Computed properties of Zr2Al3Ga (Fmmm)

Zr2Al3Ga was built from Zr2Zn3Ga (Fmmm) by replacing Zn by Al.

We optimised the atoms and lattice with plane-wave r2SCAN in VASP, keeping the symmetry. For comparison we relaxed it with PBEsol (VASP) and the machine-learned potential MACE-MPA-0.

Computing times, on virtual CPUs of a shared Intel Xeon server
Method | k-points | One run
r2SCAN (VASP) | 7×7×7 | not given
r2SCAN (GPAW) | 7×7×7 | 9.7 min on 8 CPUs
PBEsol (VASP) | 7×7×7 | not given
MACE-MPA-0 | n/a | under 1 s on 1 CPU
One run is the wall time to compute the 12-atom cell from scratch, at fixed geometry with those k-points, plus any analysis of its bands, orbitals and charges, which differs between methods.

A machine-learned potential finds that this structure, once disturbed, distorts and gains at least 70 meV per atom. The density of states is a broadened average over interpolated bands, and can be 20% or more from the value at the Fermi level itself.

data_Zr2Al3Ga
_symmetry_space_group_name_H-M 'Fmmm'
_symmetry_Int_Tables_number 69
_cell_length_a 6.49
_cell_length_b 8.709
_cell_length_c 15.066
_cell_angle_alpha 90
_cell_angle_beta 90
_cell_angle_gamma 90
loop_
_atom_site_label
_atom_site_fract_x
_atom_site_fract_y
_atom_site_fract_z
Al1 0 0 0.1673
Al2 0 0.2509 0.084
Ga1 0 0 0.3329
Zr1 0.25 0.25 0.25
Zr2 0.2495 0 0

Property | Method and value
Formation energy (eV/atom) | r2SCAN gives −0.513, PBEsol gives −0.478, MACE-MPA-0 gives −0.471
Volume per atom (Å³) | r2SCAN gives 17.74, PBEsol gives 17.49, MACE-MPA-0 gives 17.61
Density of states within 0.4 eV of E_F (states/eV per atom) | r2SCAN gives 0.39, PBEsol gives 0.44

It has no band gap in r2SCAN, and the states at the Fermi level are mainly Zr d.

At 0 K, MACE-MPA-0 finds it unstable, with imaginary vibration at the zone centre (down to 91i cm⁻¹).